Relaxed structures: Nb2CoPt

One point defect at a time was put into Nb2CoPt: Co vacancy; Co-on-Pt antisite. The perfect cell has 32 atoms. Its lattice was held, and the atoms relaxed.

Nb2CoPt (P4/mmm), relaxed in PBEsol (VASP):
{"group": "P4/mmm", "cell": {"a": 3.886, "c": 3.907}, "sites": [["Co", "1a", 0, 0, 0], ["Nb", "2e", 0, 0.5, 0.5], ["Pt", "1c", 0.5, 0.5, 0]]}

A neutral Co vacancy in Nb2CoPt (P4/mmm), 32-atom cell, spin-polarized, relaxed in PBEsol (VASP):
{"group": "I4/mmm", "cell": {"a": 10.991, "c": 7.815}, "sites": [["Co", "2b", 0, 0, 0.5], ["Co", "4c", 0, 0.5, 0], ["Co", "8h", 0.2497, 0.2497, 0.5], ["Nb", "16k", 0.1253, 0.3747, 0.25], ["Nb", "16m", 0.1259, 0.1259, 0.2473], ["Pt", "8i", 0, 0.2525, 0], ["Pt", "8j", 0, 0.2489, 0.5]]}

A neutral Co-on-Pt antisite in Nb2CoPt (P4/mmm), 32-atom cell, relaxed in PBEsol (VASP):
{"group": "I4/mmm", "cell": {"a": 10.991, "c": 7.815}, "sites": [["Co", "2a", 0, 0, 0], ["Co", "8i", 0, 0.2508, 0], ["Co", "8j", 0, 0.2489, 0.5], ["Nb", "16k", 0.1256, 0.3744, 0.25], ["Nb", "16m", 0.1229, 0.1229, 0.2394], ["Pt", "2b", 0, 0, 0.5], ["Pt", "4c", 0, 0.5, 0], ["Pt", "8h", 0.2467, 0.2467, 0.5]]}
